Relaxed structures: Ba2PdS

In Ba2PdS, a fraction x of the S atoms was replaced by Te. Every composition used one cell of 16 atoms with 4 of these sites, and the atoms and the lattice relaxed.

Ba8Pd4TeS3 (C2/m), relaxed in PBEsol (Quantum ESPRESSO):
{"group": "C2/m", "cell": {"a": 12.893, "b": 12.896, "c": 9.105, "beta": 134.92}, "sites": [["Ba", "4g", 0, 0.2429, 0], ["Ba", "4h", 0, 0.2517, 0.5], ["Ba", "4i", 0.2424, 0, 0.0006], ["Ba", "4i", 0.2476, 0, 0.4866], ["Pd", "2a", 0, 0, 0], ["Pd", "2c", 0, 0, 0.5], ["Pd", "4f", 0.25, 0.25, 0.5], ["S", "2d", 0, 0.5, 0.5], ["S", "4e", 0.25, 0.25, 0], ["Te", "2b", 0, 0.5, 0]]}

Ba8Pd4TeS3 (C2/m), relaxed in r2SCAN (VASP):
{"group": "C2/m", "cell": {"a": 13.085, "b": 13.087, "c": 9.242, "beta": 134.93}, "sites": [["Ba", "4g", 0, 0.2568, 0], ["Ba", "4h", 0, 0.2482, 0.5], ["Ba", "4i", 0.2432, 0.5, 0.0014], ["Ba", "4i", 0.2478, 0.5, 0.4871], ["Pd", "2b", 0, 0.5, 0], ["Pd", "2d", 0, 0.5, 0.5], ["Pd", "4f", 0.25, 0.25, 0.5], ["S", "2c", 0, 0, 0.5], ["S", "4e", 0.25, 0.25, 0], ["Te", "2a", 0, 0, 0]]}

Ba4Pd2TeS (Imma), relaxed in PBEsol (Quantum ESPRESSO):
{"group": "Imma", "cell": {"a": 9.25, "b": 13.138, "c": 9.325}, "sites": [["Ba", "4e", 0, 0.25, 0.001], ["Ba", "4e", 0, 0.25, 0.4924], ["Ba", "8g", 0.25, 0.0032, 0.25], ["Pd", "4b", 0, 0, 0.5], ["Pd", "4d", 0.25, 0.25, 0.75], ["S", "4c", 0.25, 0.25, 0.25], ["Te", "4a", 0, 0, 0]]}

Ba4Pd2TeS (Imma), relaxed in r2SCAN (VASP):
{"group": "Imma", "cell": {"a": 9.398, "b": 13.339, "c": 9.46}, "sites": [["Ba", "4e", 0, 0.25, 0.5073], ["Ba", "4e", 0, 0.25, 0.998], ["Ba", "8g", 0.25, 0.0034, 0.75], ["Pd", "4b", 0, 0, 0.5], ["Pd", "4c", 0.25, 0.25, 0.25], ["S", "4d", 0.25, 0.25, 0.75], ["Te", "4a", 0, 0, 0]]}

Ba8Pd4Te3S (C2/m), relaxed in PBEsol (Quantum ESPRESSO):
{"group": "C2/m", "cell": {"a": 13.275, "b": 13.278, "c": 9.379, "beta": 134.88}, "sites": [["Ba", "4g", 0, 0.2432, 0], ["Ba", "4h", 0, 0.2531, 0.5], ["Ba", "4i", 0.2433, 0, 0.002], ["Ba", "4i", 0.2492, 0, 0.489], ["Pd", "2a", 0, 0, 0], ["Pd", "2c", 0, 0, 0.5], ["Pd", "4f", 0.25, 0.25, 0.5], ["S", "2d", 0, 0.5, 0.5], ["Te", "2b", 0, 0.5, 0], ["Te", "4e", 0.25, 0.25, 0]]}

Ba8Pd4Te3S (C2/m), relaxed in r2SCAN (VASP):
{"group": "C2/m", "cell": {"a": 13.486, "b": 13.489, "c": 9.529, "beta": 134.9}, "sites": [["Ba", "4g", 0, 0.2565, 0], ["Ba", "4h", 0, 0.2467, 0.5], ["Ba", "4i", 0.2444, 0.5, 0.0029], ["Ba", "4i", 0.2494, 0.5, 0.4897], ["Pd", "2b", 0, 0.5, 0], ["Pd", "2d", 0, 0.5, 0.5], ["Pd", "4f", 0.25, 0.25, 0.5], ["S", "2c", 0, 0, 0.5], ["Te", "2a", 0, 0, 0], ["Te", "4e", 0.25, 0.25, 0]]}

Ba2PdTe (Imma), relaxed in PBEsol (Quantum ESPRESSO):
{"group": "Imma", "cell": {"a": 9.475, "b": 13.413, "c": 9.504}, "sites": [["Ba", "4e", 0, 0.25, 0.0148], ["Ba", "4e", 0, 0.25, 0.4895], ["Ba", "8g", 0.25, 0.0064, 0.25], ["Pd", "4b", 0, 0, 0.5], ["Pd", "4c", 0.25, 0.25, 0.25], ["Te", "4a", 0, 0, 0], ["Te", "4d", 0.25, 0.25, 0.75]]}

Ba2PdTe (Imma), relaxed in r2SCAN (VASP):
{"group": "Imma", "cell": {"a": 9.633, "b": 13.637, "c": 9.66}, "sites": [["Ba", "4e", 0, 0.25, 0.0137], ["Ba", "4e", 0, 0.25, 0.4902], ["Ba", "8g", 0.25, 0.006, 0.25], ["Pd", "4b", 0, 0, 0.5], ["Pd", "4c", 0.25, 0.25, 0.25], ["Te", "4a", 0, 0, 0], ["Te", "4d", 0.25, 0.25, 0.75]]}
